Relaxed structures: WMoO6

The Mo and W atoms of WMoO6 were arranged in different patterns on the sites that they share. All patterns used one cell of 16 atoms with 4 of these sites, and the atoms and the lattice relaxed.

WMoO6 (P21/m), P21/m order with 0% unlike pairs, relaxed in rev-vdW-DF2 (VASP):
{"group": "P2_1/m", "cell": {"a": 3.84, "b": 3.738, "c": 14.207, "beta": 91.66}, "sites": [["Mo", "2e", 0.0499, 0.25, 0.8975], ["O", "2e", 0.0048, 0.25, 0.4136], ["O", "2e", 0.0064, 0.25, 0.7792], ["O", "2e", 0.0088, 0.25, 0.0663], ["O", "2e", 0.4909, 0.75, 0.0846], ["O", "2e", 0.491, 0.75, 0.4334], ["O", "2e", 0.497, 0.25, 0.2754], ["W", "2e", 0.472, 0.75, 0.6044]]}

WMoO6 (P21/m), P21/m order with 33% unlike pairs, relaxed in rev-vdW-DF2 (VASP):
{"group": "P2_1/m", "cell": {"a": 3.842, "b": 3.739, "c": 14.193, "beta": 91.68}, "sites": [["Mo", "2e", 0.2955, 0.25, 0.1465], ["O", "2e", 0.238, 0.75, 0.1834], ["O", "2e", 0.2454, 0.75, 0.8358], ["O", "2e", 0.2482, 0.75, 0.4738], ["O", "2e", 0.2515, 0.25, 0.0282], ["O", "2e", 0.2558, 0.25, 0.3163], ["O", "2e", 0.2594, 0.25, 0.6648], ["W", "2e", 0.2169, 0.75, 0.3535]]}
